Relaxed structures: Si7Ge

Biaxial strain was applied to Si7Ge in the (001) plane. Positive strain is tensile. The atoms and the rest of the lattice relaxed, so that the only stress is the imposed one.

Si7Ge (P-43m), -2.4% biaxial strain in the (001) plane, relaxed in r2SCAN (VASP):
{"group": "P-42m", "cell": {"a": 5.334, "c": 5.56}, "sites": [["Ge", "1b", 0.5, 0.5, 0.5], ["Si", "1c", 0, 0, 0.5], ["Si", "2e", 0, 0.5, 0], ["Si", "4n", 0.2474, 0.2474, 0.2476]]}

Si7Ge (P-43m), -2.4% biaxial strain in the (001) plane, relaxed in PBEsol (VASP):
{"group": "P-42m", "cell": {"a": 5.33, "c": 5.563}, "sites": [["Ge", "1b", 0.5, 0.5, 0.5], ["Si", "1c", 0, 0, 0.5], ["Si", "2e", 0, 0.5, 0], ["Si", "4n", 0.2474, 0.2474, 0.2476]]}

Si7Ge (P-43m), -1.2% biaxial strain in the (001) plane, relaxed in r2SCAN (VASP):
{"group": "P-42m", "cell": {"a": 5.399, "c": 5.512}, "sites": [["Ge", "1b", 0.5, 0.5, 0.5], ["Si", "1c", 0, 0, 0.5], ["Si", "2e", 0, 0.5, 0], ["Si", "4n", 0.2474, 0.2474, 0.2475]]}

Si7Ge (P-43m), -1.2% biaxial strain in the (001) plane, relaxed in PBEsol (VASP):
{"group": "P-42m", "cell": {"a": 5.395, "c": 5.512}, "sites": [["Ge", "1b", 0.5, 0.5, 0.5], ["Si", "1c", 0, 0, 0.5], ["Si", "2e", 0, 0.5, 0], ["Si", "4n", 0.2474, 0.2474, 0.2475]]}

Si7Ge (P-43m), +1.2% biaxial strain in the (001) plane, relaxed in r2SCAN (VASP):
{"group": "P-42m", "cell": {"a": 5.53, "c": 5.417}, "sites": [["Ge", "1b", 0.5, 0.5, 0.5], ["Si", "1c", 0, 0, 0.5], ["Si", "2e", 0, 0.5, 0], ["Si", "4n", 0.2475, 0.2475, 0.2474]]}

Si7Ge (P-43m), +1.2% biaxial strain in the (001) plane, relaxed in PBEsol (VASP):
{"group": "P-42m", "cell": {"a": 5.526, "c": 5.408}, "sites": [["Ge", "1b", 0.5, 0.5, 0.5], ["Si", "1c", 0, 0, 0.5], ["Si", "2e", 0, 0.5, 0], ["Si", "4n", 0.2475, 0.2475, 0.2474]]}

Si7Ge (P-43m), +2.4% biaxial strain in the (001) plane, relaxed in r2SCAN (VASP):
{"group": "P-42m", "cell": {"a": 5.596, "c": 5.369}, "sites": [["Ge", "1b", 0.5, 0.5, 0.5], ["Si", "1c", 0, 0, 0.5], ["Si", "2e", 0, 0.5, 0], ["Si", "4n", 0.2475, 0.2475, 0.2473]]}

Si7Ge (P-43m), +2.4% biaxial strain in the (001) plane, relaxed in PBEsol (VASP):
{"group": "P-42m", "cell": {"a": 5.592, "c": 5.354}, "sites": [["Ge", "1b", 0.5, 0.5, 0.5], ["Si", "1c", 0, 0, 0.5], ["Si", "2e", 0, 0.5, 0], ["Si", "4n", 0.2475, 0.2475, 0.2473]]}

Si7Ge (P-43m), +2.4% biaxial strain in the (001) plane, other dimensions held, relaxed in r2SCAN (VASP):
{"group": "P-42m", "cell": {"a": 5.596, "c": 5.465}, "sites": [["Ge", "1b", 0.5, 0.5, 0.5], ["Si", "1c", 0, 0, 0.5], ["Si", "2e", 0, 0.5, 0], ["Si", "4n", 0.2474, 0.2474, 0.2474]]}

Si7Ge (P-43m), +2.4% biaxial strain in the (001) plane, other dimensions held, relaxed in PBEsol (VASP):
{"group": "P-42m", "cell": {"a": 5.592, "c": 5.461}, "sites": [["Ge", "1b", 0.5, 0.5, 0.5], ["Si", "1c", 0, 0, 0.5], ["Si", "2e", 0, 0.5, 0], ["Si", "4n", 0.2474, 0.2474, 0.2474]]}
